Relaxed structures: SrCo2GeN

Films of SrCo2GeN with (100) faces were cut to different thicknesses. Each has the bulk's composition, and bare surfaces. Indices refer to the conventional cell of the ordered crystal (Cmcm). The in-plane lattice was held at the bulk's, and all atoms relaxed.

SrCo2GeN (Cmcm), relaxed in PBEsol:
{"group": "Cmcm", "cell": {"a": 3.876, "b": 10.665, "c": 6.771}, "sites": [["Co", "8f", 0, 0.1573, 0.5576], ["Ge", "4c", 0, 0.2729, 0.25], ["N", "4a", 0, 0, 0], ["Sr", "4c", 0, 0.4483, 0.75]]}

SrCo2GeN (Cmcm), relaxed in r2SCAN+rVV10:
{"group": "Cmcm", "cell": {"a": 3.897, "b": 10.727, "c": 6.77}, "sites": [["Co", "8f", 0, 0.1566, 0.5576], ["Ge", "4c", 0, 0.273, 0.25], ["N", "4a", 0, 0, 0], ["Sr", "4c", 0, 0.4481, 0.75]]}

The (100) surface of SrCo2GeN (Cmcm), 3.9 Å film, relaxed in r2SCAN:
20
Lattice="6.793 0 0 0 10.7628 0 0 0 14.9389" pbc="T T F"
Sr 1.698 0.728 6.194
Sr 5.095 10.035 6.194
Ge 5.095 2.636 6.336
Ge 1.698 8.127 6.336
N 0 5.381 6.819
N 3.397 5.381 6.819
Co 0.339 3.757 6.969
Co 3.057 3.757 6.969
Co 3.736 7.006 6.969
Co 6.454 7.006 6.969
Co 3.736 1.624 7.97
Co 6.454 1.624 7.97
Co 0.339 9.138 7.97
Co 3.057 9.138 7.97
N 0 0 8.12
N 3.397 0 8.12
Ge 1.698 2.745 8.603
Ge 5.095 8.018 8.603
Sr 5.095 4.654 8.745
Sr 1.698 6.109 8.745

The (100) surface of SrCo2GeN (Cmcm), 3.9 Å film, relaxed in PBEsol:
20
Lattice="6.7714 0 0 0 10.665 0 0 0 14.9389" pbc="T T F"
Sr 1.693 0.71 6.237
Sr 5.079 9.955 6.237
Ge 5.079 2.635 6.336
Ge 1.693 8.03 6.336
N 0 5.332 6.776
N 3.386 5.332 6.776
Co 0.35 3.714 6.957
Co 3.036 3.714 6.957
Co 3.736 6.951 6.957
Co 6.422 6.951 6.957
Co 3.736 1.618 7.982
Co 6.422 1.618 7.982
Co 0.35 9.047 7.982
Co 3.036 9.047 7.982
N 0 0 8.163
N 3.386 0 8.163
Ge 1.693 2.697 8.603
Ge 5.079 7.968 8.603
Sr 5.079 4.623 8.702
Sr 1.693 6.042 8.702

The (100) surface of SrCo2GeN (Cmcm), 3.9 Å film, relaxed in r2SCAN+rVV10:
20
Lattice="6.7709 0 0 0 10.7266 0 0 0 14.9389" pbc="T T F"
Sr 1.693 0.734 6.188
Sr 5.078 9.992 6.188
Ge 5.078 2.624 6.322
Ge 1.693 8.103 6.322
N 0 5.363 6.82
N 3.385 5.363 6.82
Co 0.345 3.741 6.969
Co 3.04 3.741 6.969
Co 3.731 6.985 6.969
Co 6.426 6.985 6.969
Co 3.731 1.622 7.97
Co 6.426 1.622 7.97
Co 0.345 9.104 7.97
Co 3.04 9.104 7.97
N 0 0 8.119
N 3.385 0 8.119
Ge 1.693 2.739 8.617
Ge 5.078 7.987 8.617
Sr 5.078 4.629 8.751
Sr 1.693 6.097 8.751

The (100) surface of SrCo2GeN (Cmcm), 5.8 Å film, relaxed in r2SCAN:
30
Lattice="6.793 0 0 0 10.7628 0 0 0 16.8779" pbc="T T F"
N 0 5.381 6.428
N 3.397 5.381 6.428
Sr 1.698 0.649 6.458
Ge 5.095 2.494 6.539
Ge 1.698 8.269 6.539
Sr 5.095 10.114 6.458
Co 0.331 3.76 6.673
Co 3.066 3.76 6.673
Co 3.727 7.003 6.673
Co 6.462 7.003 6.673
N 0 0 8.439
N 3.397 0 8.439
Co 3.776 1.704 8.439
Co 6.414 1.704 8.439
Ge 1.698 2.95 8.439
Sr 5.095 4.853 8.439
Sr 1.698 5.909 8.439
Ge 5.095 7.813 8.439
Co 0.379 9.059 8.439
Co 3.017 9.059 8.439
Co 0.331 3.76 10.205
Co 3.066 3.76 10.205
Co 3.727 7.003 10.205
Co 6.462 7.003 10.205
Ge 5.095 2.494 10.339
Ge 1.698 8.269 10.339
Sr 1.698 0.649 10.42
N 0 5.381 10.45
N 3.397 5.381 10.45
Sr 5.095 10.114 10.42

The (100) surface of SrCo2GeN (Cmcm), 5.8 Å film, relaxed in PBEsol:
30
Lattice="6.7714 0 0 0 10.665 0 0 0 16.8779" pbc="T T F"
N 0 5.332 6.436
N 3.386 5.332 6.436
Sr 1.693 0.638 6.479
Ge 5.079 2.486 6.548
Ge 1.693 8.179 6.548
Sr 5.079 10.026 6.479
Co 0.341 3.711 6.679
Co 3.045 3.711 6.679
Co 3.727 6.954 6.679
Co 6.43 6.954 6.679
N 0 0 8.439
N 3.386 0 8.439
Co 3.767 1.699 8.439
Co 6.39 1.699 8.439
Ge 1.693 2.915 8.439
Sr 5.079 4.815 8.439
Sr 1.693 5.85 8.439
Ge 5.079 7.75 8.439
Co 0.381 8.966 8.439
Co 3.004 8.966 8.439
Co 0.341 3.711 10.199
Co 3.045 3.711 10.199
Co 3.727 6.954 10.199
Co 6.43 6.954 10.199
Ge 5.079 2.486 10.329
Ge 1.693 8.179 10.329
Sr 1.693 0.638 10.399
N 0 5.332 10.442
N 3.386 5.332 10.442
Sr 5.079 10.026 10.399

The (100) surface of SrCo2GeN (Cmcm), 5.8 Å film, relaxed in r2SCAN+rVV10:
30
Lattice="6.7709 0 0 0 10.7266 0 0 0 16.8779" pbc="T T F"
N 0 5.363 6.431
N 3.385 5.363 6.431
Sr 1.693 0.651 6.452
Ge 5.078 2.483 6.538
Ge 1.693 8.243 6.538
Sr 5.078 10.076 6.452
Co 0.334 3.742 6.672
Co 3.051 3.742 6.672
Co 3.72 6.985 6.672
Co 6.437 6.985 6.672
N 0 0 8.439
N 3.385 0 8.439
Co 3.765 1.701 8.439
Co 6.391 1.701 8.439
Ge 1.693 2.939 8.439
Sr 5.078 4.835 8.439
Sr 1.693 5.892 8.439
Ge 5.078 7.788 8.439
Co 0.38 9.026 8.439
Co 3.006 9.026 8.439
Co 0.334 3.742 10.206
Co 3.051 3.742 10.206
Co 3.72 6.985 10.206
Co 6.437 6.985 10.206
Ge 5.078 2.483 10.34
Ge 1.693 8.243 10.34
Sr 1.693 0.651 10.426
N 0 5.363 10.446
N 3.385 5.363 10.446
Sr 5.078 10.076 10.426

The (100) surface of SrCo2GeN (Cmcm), 7.8 Å film, relaxed in r2SCAN:
40
Lattice="6.793 0 0 0 10.7628 0 0 0 18.8168" pbc="T T F"
Sr 1.698 0.692 6.357
Sr 5.095 10.071 6.357
Ge 5.095 2.544 6.475
N 0 5.381 6.479
N 3.397 5.381 6.479
Ge 1.698 8.219 6.475
Co 0.348 3.765 6.712
Co 3.049 3.765 6.712
Co 3.744 6.998 6.712
Co 6.445 6.998 6.712
N 0 0 8.271
N 3.397 0 8.271
Co 3.781 1.693 8.326
Co 6.409 1.693 8.326
Co 0.384 9.07 8.326
Co 3.012 9.07 8.326
Ge 1.698 2.957 8.507
Sr 5.095 4.842 8.517
Sr 1.698 5.921 8.517
Ge 5.095 7.806 8.507
Sr 1.698 0.539 10.3
Ge 5.095 2.424 10.31
Ge 1.698 8.339 10.31
Sr 5.095 10.223 10.3
Co 0.384 3.689 10.491
Co 3.012 3.689 10.491
N 0 5.381 10.545
N 3.397 5.381 10.545
Co 3.781 7.074 10.491
Co 6.409 7.074 10.491
Co 3.744 1.616 12.105
Co 6.445 1.616 12.105
Co 0.348 9.146 12.105
Co 3.049 9.146 12.105
N 0 0 12.338
N 3.397 0 12.338
Ge 1.698 2.837 12.342
Ge 5.095 7.926 12.342
Sr 5.095 4.689 12.46
Sr 1.698 6.074 12.46

The (100) surface of SrCo2GeN (Cmcm), 7.8 Å film, relaxed in PBEsol:
40
Lattice="6.7714 0 0 0 10.665 0 0 0 18.8168" pbc="T T F"
Sr 1.693 0.683 6.393
Sr 5.079 9.982 6.393
Ge 5.079 2.54 6.494
N 0 5.332 6.496
N 3.386 5.332 6.496
Ge 1.693 8.125 6.494
Co 0.362 3.717 6.725
Co 3.024 3.717 6.725
Co 3.748 6.948 6.725
Co 6.409 6.948 6.725
N 0 0 8.282
N 3.386 0 8.282
Co 3.771 1.69 8.339
Co 6.386 1.69 8.339
Co 0.385 8.975 8.339
Co 3 8.975 8.339
Ge 1.693 2.927 8.525
Sr 5.079 4.804 8.522
Sr 1.693 5.861 8.522
Ge 5.079 7.738 8.525
Sr 1.693 0.529 10.295
Ge 5.079 2.406 10.292
Ge 1.693 8.259 10.292
Sr 5.079 10.136 10.295
Co 0.385 3.643 10.478
Co 3 3.643 10.478
N 0 5.332 10.535
N 3.386 5.332 10.535
Co 3.771 7.022 10.478
Co 6.386 7.022 10.478
Co 3.748 1.616 12.092
Co 6.409 1.616 12.092
Co 0.362 9.049 12.092
Co 3.024 9.049 12.092
N 0 0 12.321
N 3.386 0 12.321
Ge 1.693 2.792 12.323
Ge 5.079 7.873 12.323
Sr 5.079 4.649 12.424
Sr 1.693 6.016 12.424

The (100) surface of SrCo2GeN (Cmcm), 7.8 Å film, relaxed in r2SCAN+rVV10:
40
Lattice="6.7709 0 0 0 10.7266 0 0 0 18.8168" pbc="T T F"
Sr 1.693 0.692 6.358
Sr 5.078 10.035 6.358
Ge 5.078 2.535 6.479
N 0 5.363 6.485
N 3.385 5.363 6.485
Ge 1.693 8.192 6.479
Co 0.352 3.747 6.715
Co 3.034 3.747 6.715
Co 3.737 6.979 6.715
Co 6.419 6.979 6.715
N 0 0 8.276
N 3.385 0 8.276
Co 3.769 1.691 8.332
Co 6.387 1.691 8.332
Co 0.384 9.035 8.332
Co 3.002 9.035 8.332
Ge 1.693 2.947 8.511
Sr 5.078 4.825 8.518
Sr 1.693 5.901 8.518
Ge 5.078 7.779 8.511
Sr 1.693 0.538 10.299
Ge 5.078 2.416 10.305
Ge 1.693 8.311 10.305
Sr 5.078 10.188 10.299
Co 0.384 3.672 10.485
Co 3.002 3.672 10.485
N 0 5.363 10.541
N 3.385 5.363 10.541
Co 3.769 7.055 10.485
Co 6.387 7.055 10.485
Co 3.737 1.616 12.102
Co 6.419 1.616 12.102
Co 0.352 9.111 12.102
Co 3.034 9.111 12.102
N 0 0 12.331
N 3.385 0 12.331
Ge 1.693 2.828 12.338
Ge 5.078 7.898 12.338
Sr 5.078 4.671 12.459
Sr 1.693 6.055 12.459
